NaCaMnF6 (C2/c)

The starting structure is that of LiCaNiF6 (P-31c), with Ni replaced by Mn, and Li replaced by Na.

Method
VASP relaxed the atoms and the lattice in PBE+U, with PBE PAW potentials (F, Na_pv, Ca_pv, Mn_pv), a 520 eV cutoff, Gaussian smearing of 0.05 eV, U = 3.9 eV on Mn d and 5×5×3 k-points along the computed cell's own vectors. r2SCAN was run once at that geometry, with no U, from the same starting spins. The spins are collinear and spin–orbit coupling is left out, so no moment has an orbital part. An atom's moment is the part within a sphere round it, so the atoms' moments needn't add up to the cell's. In a test, such moments on V to Ni lay typically 0.2 to 0.4 μB from measured ordered moments. In a test, a search of spin orders like the one below ended with antiparallel spins for three in four known antiferromagnets, and with parallel ones for seven in eight ferromagnets.

Computing times, on virtual CPUs of a shared Intel Xeon server
Method | k-points | Work | Runs | Total CPU time
PBE+U (VASP) | 5×5×3 | 1 cell of 18 atoms, relaxed | 18 | 11 h
r2SCAN (VASP) | 5×5×3 | 1 cell of 18 atoms, fixed geometry | 1 | 1.8 h
A total includes any relaxation, mostly from another method's geometry, and further runs for band edges, spin states, other properties or references, whose cells and meshes can differ.

The PBE+U formation energy is against the pure elements, each relaxed by the same method but with no U on Mn. It includes the fitted corrections of Wang et al. (2021) that the Materials Project uses: −0.462 eV for each F and −1.668 eV for each Mn. In a test on known compounds, such values lay typically 0.05 eV per atom from measured enthalpies, and over 0.18 in one case of ten. It doesn't show whether the crystal is stable against other compounds.

Structure
The crystal is monoclinic, C2/c (No. 15), with a = 5.632 Å, b = 9.413 Å, c = 9.654 Å, β = 91.6°. These and the sites are of the conventional cell, and the computed one has 18 atoms.

Element | Site | Position | Spin moment in PBE+U (μB) | Spin moment in r2SCAN (μB)
F | 8f | 0.1509, 0.4762, 0.3632 | 0.00 | 0.01
F | 8f | 0.3057, 0.3444, 0.1301 | 0.05 | 0.06
F | 8f | 0.1379, 0.1873, 0.3621 | 0.00 | 0.01
Na | 4e | 0, 0.6738, 1/4 | 0.00 | 0.00
Ca | 4a | 0, 0, 0 | 0.01 | 0.01
Mn | 4e | 0, 0.3340, 1/4 | 3.82 | 3.74

Results
Net spin moment of the 18-atom cell: PBE+U gives 8.00 μB, r2SCAN gives 8.00 μB
Formation energy: PBE+U gives −3.331 eV/atom
Volume: PBE+U gives 14.21 Å³ per atom

In PBE+U the state given has parallel spins, and a gap at the computed k-points. Its spins started with sizes of 5 μB on Mn. The crystal was first relaxed from a start with parallel spins, and one other pattern of signs was then tried at that geometry. The first state was taken further. The other had antiparallel spins that cancel, and lay 19 meV per atom of Mn above it. An order that wasn't tried may lie lower. While the symmetry was kept, the lowest of these states had partly filled d levels and no gap. So it was relaxed again with no symmetry, which lets the d orbitals fill otherwise. That lowered it by 50 meV per atom, and gave the structure and values here. The orders weren't compared again. Any distortions of under 0.02 Å were then averaged out. The crystal started in the space group P-31c and ended in C2/c. That change may belong to this one state at 0 K, and need not be seen in a sample.